Relaxed structures: Zr6FeGa2

One point defect at a time was put into Zr6FeGa2: Ga vacancy; Fe-on-Zr antisite (14-fold site); N interstitial. The perfect cell has 27 atoms. Its lattice was held, and the atoms relaxed.

A neutral Ga vacancy in Zr6FeGa2 (P-62m), 27-atom cell, relaxed in r2SCAN:
{"group": "P-6", "cell": {"a": 7.834, "c": 10.046}, "sites": [["Fe", "1b", 0, 0, 0.5], ["Fe", "2g", 0, 0, 0.1652], ["Ga", "1e", "2/3", "1/3", 0], ["Ga", "2h", "1/3", "2/3", 0.3502], ["Ga", "2i", "2/3", "1/3", 0.3137], ["Zr", "3j", 0.2512, 0.2366, 0], ["Zr", "3k", 0.4105, 0.0189, 0.5], ["Zr", "6l", 0.0005, 0.7527, 0.3308], ["Zr", "6l", 0.0212, 0.4164, 0.1623]]}

A neutral Ga vacancy in Zr6FeGa2 (P-62m), 27-atom cell, relaxed in PBEsol:
{"group": "P-6", "cell": {"a": 7.759, "c": 9.893}, "sites": [["Fe", "1b", 0, 0, 0.5], ["Fe", "2g", 0, 0, 0.1644], ["Ga", "1e", "2/3", "1/3", 0], ["Ga", "2h", "1/3", "2/3", 0.3488], ["Ga", "2i", "2/3", "1/3", 0.3136], ["Zr", "3j", 0.2531, 0.2401, 0], ["Zr", "3k", 0.4101, 0.0175, 0.5], ["Zr", "6l", 0.0216, 0.4159, 0.1613], ["Zr", "6l", 0.2492, 0.2491, 0.3306]]}

A neutral Fe-on-Zr antisite (14-fold site) in Zr6FeGa2 (P-62m), 27-atom cell, spin-polarized, relaxed in r2SCAN:
{"group": "Amm2", "cell": {"a": 10.046, "b": 13.57, "c": 7.834}, "sites": [["Fe", "2a", 0, 0, 0.0031], ["Fe", "2b", 0.5, 0, 0.747], ["Fe", "4c", 0.3428, 0, 0.9805], ["Ga", "4e", 0.5, 0.1712, 0.4985], ["Ga", "8f", 0.1719, 0.1691, 0.4976], ["Zr", "2a", 0, 0, 0.4032], ["Zr", "4c", 0.1592, 0, 0.7464], ["Zr", "4c", 0.3399, 0, 0.4183], ["Zr", "4d", 0, 0.2023, 0.7986], ["Zr", "4e", 0.5, 0.1229, 0.1348], ["Zr", "8f", 0.167, 0.1236, 0.126], ["Zr", "8f", 0.3371, 0.1914, 0.7995]]}

A neutral Fe-on-Zr antisite (14-fold site) in Zr6FeGa2 (P-62m), 27-atom cell, spin-polarized, relaxed in PBEsol:
{"group": "Amm2", "cell": {"a": 9.893, "b": 13.439, "c": 7.759}, "sites": [["Fe", "2a", 0, 0, 0.0027], ["Fe", "2b", 0.5, 0, 0.7487], ["Fe", "4c", 0.3454, 0, 0.9864], ["Ga", "4e", 0.5, 0.1699, 0.499], ["Ga", "8f", 0.1718, 0.1692, 0.497], ["Zr", "2a", 0, 0, 0.4045], ["Zr", "4c", 0.1635, 0, 0.7493], ["Zr", "4c", 0.3394, 0, 0.4178], ["Zr", "4d", 0, 0.2026, 0.7969], ["Zr", "4e", 0.5, 0.123, 0.1326], ["Zr", "8f", 0.1684, 0.1222, 0.1241], ["Zr", "8f", 0.3382, 0.1921, 0.7989]]}

A neutral N interstitial in Zr6FeGa2 (P-62m), 27-atom cell, relaxed in r2SCAN:
{"group": "Amm2", "cell": {"a": 10.046, "b": 13.57, "c": 7.834}, "sites": [["Fe", "2a", 0, 0, 0.0806], ["Fe", "4c", 0.341, 0, 0.9969], ["Ga", "4e", 0.5, 0.1669, 0.5006], ["Ga", "8f", 0.1695, 0.1704, 0.508], ["N", "2a", 0, 0, 0.8431], ["Zr", "2a", 0, 0, 0.5754], ["Zr", "2b", 0.5, 0, 0.2527], ["Zr", "4c", 0.1928, 0, 0.2557], ["Zr", "4c", 0.338, 0, 0.5992], ["Zr", "4d", 0, 0.1928, 0.2104], ["Zr", "4e", 0.5, 0.1258, 0.8765], ["Zr", "8f", 0.1624, 0.1181, 0.88], ["Zr", "8f", 0.3362, 0.2039, 0.2044]]}

A neutral N interstitial in Zr6FeGa2 (P-62m), 27-atom cell, relaxed in PBEsol:
{"group": "Amm2", "cell": {"a": 9.893, "b": 13.439, "c": 7.759}, "sites": [["Fe", "2a", 0, 0, 0.0806], ["Fe", "4c", 0.3414, 0, 0.9971], ["Ga", "4e", 0.5, 0.1669, 0.5009], ["Ga", "8f", 0.1692, 0.1705, 0.5078], ["N", "2a", 0, 0, 0.8432], ["Zr", "2a", 0, 0, 0.5736], ["Zr", "2b", 0.5, 0, 0.2541], ["Zr", "4c", 0.1931, 0, 0.2582], ["Zr", "4c", 0.3378, 0, 0.6008], ["Zr", "4d", 0, 0.1932, 0.2101], ["Zr", "4e", 0.5, 0.127, 0.8757], ["Zr", "8f", 0.1623, 0.1189, 0.8787], ["Zr", "8f", 0.336, 0.2035, 0.2042]]}
